Orthorhombic NaLiFeO2 from first principles

The starting structure is that of Na2NiO2 (Cmc21), with Ni replaced by Fe, and the Na on one of its sites replaced by Li.

Method
VASP relaxed the atoms and the lattice in PBE+U, with PBE PAW potentials (Li_sv, O, Na_pv, Fe_pv), a 520 eV cutoff, Gaussian smearing of 0.05 eV, U = 5.3 eV on Fe d and 8×8×3 k-points along the computed cell's own vectors. r2SCAN was run once at that geometry, with no U, from the same starting spins. The spins are collinear and spin–orbit coupling is left out, so no moment has an orbital part. An atom's moment is the part within a sphere round it, so the atoms' moments needn't add up to the cell's. In a test, such moments on V to Ni lay typically 0.2 to 0.4 μB from measured ordered moments. In a test, a search of spin orders like the one below ended with antiparallel spins for three in four known antiferromagnets, and with parallel ones for seven in eight ferromagnets.

Computing times, on virtual CPUs of a shared server
Method | k-points | Work | Runs | Total CPU time
PBE+U (VASP) | 8×8×3 | 1 cell of 10 atoms, relaxed | 7 | 2.8 h
r2SCAN (VASP) | 8×8×3 | 1 cell of 10 atoms, fixed geometry | 1 | 18 min
A total includes any relaxation, mostly from another method's geometry, and further runs for band edges, spin states, other properties or references, whose cells and meshes can differ.

A machine-learned potential finds that the relaxed structure, once disturbed, distorts and gains about 34 meV per atom or more. The PBE+U formation energy is against the pure elements, each relaxed by the same method but with no U on Fe. It includes the fitted corrections of Wang et al. (2021) that the Materials Project uses: −0.687 eV for each O and −2.256 eV for each Fe. In a test on known compounds, such values lay typically 0.05 eV per atom from measured enthalpies, and over 0.18 in one case of ten. It doesn't show whether the crystal is stable against other compounds.

Results
Net spin moment of the 10-atom cell: PBE+U gives 8.00 μB, r2SCAN gives 8.00 μB
Formation energy: PBE+U gives −1.632 eV/atom
Volume: PBE+U gives 12.58 Å³ per atom

In PBE+U the state given has parallel spins, and a gap at the computed k-points. Its spins started with sizes of 5 μB on Fe. The crystal was first relaxed from a start with parallel spins, and two other patterns of signs were then tried at that geometry. The first state is the one given. The nearest other had antiparallel spins that cancel, and lay within 1 meV per atom of Fe of it, above or below. So small a difference leaves the true order open. The relaxation kept the symmetry of the atoms and their starting spins. Any distortions of under 0.02 Å were then averaged out.

Structure
The crystal is orthorhombic, Cmc21 (No. 36), with a = 2.898 Å, b = 10.163 Å, c = 8.543 Å. These and the sites are of the conventional cell, and the computed one has 10 atoms.

Element | Site | Position | Spin moment in PBE+U (μB) | Spin moment in r2SCAN (μB)
Li | 4a | 0, 0.1117, 0.6933 | 0.00 | 0.00
O | 4a | 0, 0.3042, 0.3704 | 0.11 | 0.19
O | 4a | 0, 0.5015, 0.1045 | 0.11 | 0.18
Na | 4a | 0, 0.6266, 0.3475 | 0.00 | 0.00
Fe | 4a | 0, 0.1089, 0.9991 | 3.71 | 3.59